Computed properties of Fe4CoCu3B4 (Amm2)

This crystal was derived from Co5Ni3B4 (Amm2; itself made from Co2B by substitution) by replacing 80% of the Co by Fe in an ordered pattern, then replacing Ni by Cu.

How was it computed?
r2SCAN: meta-GGA DFT (VASP), gave the structure
PBEsol: plane-wave DFT (VASP), relaxed for itself
PET-OMat-S: machine-learned potential, relaxed for itself

Computing times, on virtual CPUs of a shared Intel Xeon server
Method | k-points | One run
r2SCAN (VASP) | 4×8×8 | not given
PBEsol (VASP) | 4×8×8 | not given
PET-OMat-S | n/a | under 1 s on 1 CPU
PBEsol+DMFT (w2dynamics) | 10×10×6 | 9.8 min on 16 CPUs
One run is the wall time to compute the 12-atom cell from scratch, at fixed geometry with those k-points, plus any analysis of its bands, orbitals and charges, which differs between methods. DMFT's k-points and times are for primitive cells, which can have fewer atoms, and one run covers its bands and all the iterations of its loop.

r2SCAN tends to overstate a metal's moments. The density of states is a broadened average over interpolated bands, and can be 20% or more from the value at the Fermi level itself. The spins were started parallel, and another order may lie lower.

Where are the atoms?
{"space_group": "Amm2 (No. 38)", "abc_angstrom": [7.102, 4.275, 7.234], "angles": [90, 90, 90], "sites": [["B", "8f", 0.2447, 0.2203, 0.498], ["Fe", "4c", 0.3344, 0, 0.7587], ["Fe", "2b", 0.5, 0, 0.4228], ["Fe", "2a", 0, 0, 0.9144], ["Co", "2a", 0, 0, 0.5867], ["Cu", "2b", 0.5, 0, 0.0882], ["Cu", "4c", 0.1664, 0, 0.2393]]}

What does the calculation predict?
Property | r2SCAN | PBEsol | PET-OMat-S
Formation energy (eV/atom) | −0.051 | −0.154 | −0.086
Spin moment per atom (μB) | 0.83 | 0.67 | n/a
Volume per atom (Å³) | 9.15 | 8.88 | 9.16
Bulk modulus (GPa) | n/a | n/a | 198
Density of states within 0.4 eV of E_F (states/eV per atom) | 0.40 | 0.57 | n/a

It has no band gap in r2SCAN. Dynamical mean-field theory (PBEsol+DMFT in w2dynamics; U = 7.3 eV and J = 0.88 eV on Co d; U = 6.6 eV and J = 0.82 eV on Fe d) describes the paramagnet at 600 K. Such results depend on U and J. The paramagnet is a metal whose quasiparticles are damped, so its mass enhancement is rough. It has a mass enhancement of 2.6 and unscreened d moments of up to 1.3 μB.

What is known of its stability?
At 0 K, PET-OMat-S finds no imaginary vibration in a supercell of 48 atoms.